Mg2AgGaTe3Se (Cc)

This crystal was built from Mg2AgGaS4 (I-42m) by replacing 25% of the S by Se in an ordered pattern, then replacing S by Te, then rearranging the Mg and Ag atoms into a pattern of space group Cc.

How was it computed?
Structure relaxed by HSE06 in the program VASP. Relaxed separately: r2SCAN (VASP).

Computing times, on virtual CPUs of a shared Intel Xeon server
Method | k-points | One run
HSE06 (VASP) | 2×2×2 | 4.1 min on 8 CPUs
r2SCAN (VASP) | 4×4×3 | 4 min on 4 CPUs
MS1 (VASP) | 4×4×3 | 12 min on 1 CPU
CAM-B3LYP (VASP) | 2×2×2 | 3.2 min on 8 CPUs
One run is the wall time to compute the 16-atom cell from scratch, at fixed geometry with those k-points, plus any analysis of its bands, orbitals and charges, which differs between methods. Semilocal runs correct the energies, forces and stresses of HSE06 (VASP) for a coarse k-mesh, and a single run's time leaves them out.

Spin-orbit coupling is left out of the properties listed below, though the crystal holds Te. The HSE06 k-mesh is coarse, which can put its gap about 0.05 eV off.

Where are the atoms?
{"space_group": "Cc (No. 9)", "abc_angstrom": [12.565, 8.851, 8.8], "angles": [90, 90.45, 90], "sites": [["Mg", "4a", 0.4924, 0.4846, 0.2493], ["Ag", "4a", 0.4962, 0.0142, 0.2496], ["Se", "4a", 0.3675, 0.2537, 0.2371], ["Te", "4a", 0.1318, 0.0146, 0.0014], ["Te", "4a", 0.1275, 0.4956, 0.0011], ["Te", "4a", 0.3744, 0.2494, 0.7649], ["Ga", "4a", 0.2531, 0.2662, 0.009], ["Mg", "4a", 0.2571, 0.2536, 0.4875]]}

What does the calculation predict?
Method | Band gap (eV) | Formation energy (eV/atom) | Volume per atom (Å³)
HSE06 | 1.20 | −0.754 | 30.58
r2SCAN | 0.77 | −0.738 | 30.47

In HSE06 the gap is direct in this ordered cell. CAM-B3LYP typically makes a semiconductor's gap 2.5 eV too wide. The hybrid CAM-B3LYP in the program VASP disagrees on the band gap, giving 3.72 eV. PBEsol in the program VASP disagrees on the band gap, giving 0.36 eV.

What is known of its stability?
At 0 K, the machine-learned potential PET-OMat-S finds no imaginary vibration at the zone centre. In HSE06 another ordering, of space group Cm, lies 20 meV/atom lower.